Relaxed structures: InSbNP

Biaxial strain was applied to InSbNP in the (0001) plane. Positive strain is tensile. Indices refer to the conventional cell of the ordered crystal (P3m1). The atoms and the rest of the lattice relaxed, so that the only stress is the imposed one.

InSbNP (P3m1), unstable to distortion according to a learned potential, relaxed in PBE+D3(BJ) (VASP):
{"group": "P3m1", "cell": {"a": 3.623, "c": 7.932}, "sites": [["In", "1b", "1/3", "2/3", 0.4715], ["N", "1a", 0, 0, 0.4339], ["P", "1b", "1/3", "2/3", 0.8339], ["Sb", "1a", 0, 0, 0.0207]]}

InSbNP (P3m1), -1% biaxial strain in the (0001) plane, relaxed in PBE+D3(BJ) (VASP):
{"group": "P3m1", "cell": {"a": 3.587, "c": 7.96}, "sites": [["In", "1b", "1/3", "2/3", 0.4725], ["N", "1a", 0, 0, 0.4312], ["P", "1b", "1/3", "2/3", 0.8343], ["Sb", "1a", 0, 0, 0.022]]}

InSbNP (P3m1), +1% biaxial strain in the (0001) plane, relaxed in PBE+D3(BJ) (VASP):
{"group": "P3m1", "cell": {"a": 3.659, "c": 7.884}, "sites": [["In", "1b", "1/3", "2/3", 0.4705], ["N", "1a", 0, 0, 0.4354], ["P", "1b", "1/3", "2/3", 0.834], ["Sb", "1a", 0, 0, 0.0201]]}

InSbNP (P3m1), +2% biaxial strain in the (0001) plane, relaxed in PBE+D3(BJ) (VASP):
{"group": "P3m1", "cell": {"a": 3.696, "c": 7.825}, "sites": [["In", "1b", "1/3", "2/3", 0.4698], ["N", "1a", 0, 0, 0.4358], ["P", "1b", "1/3", "2/3", 0.8342], ["Sb", "1a", 0, 0, 0.0202]]}

InSbNP (P3m1), +2% biaxial strain in the (0001) plane, other dimensions held, relaxed in PBE+D3(BJ) (VASP):
{"group": "P3m1", "cell": {"a": 3.696, "c": 7.932}, "sites": [["In", "1b", "1/3", "2/3", 0.4702], ["N", "1a", 0, 0, 0.4392], ["P", "1b", "1/3", "2/3", 0.8336], ["Sb", "1a", 0, 0, 0.017]]}
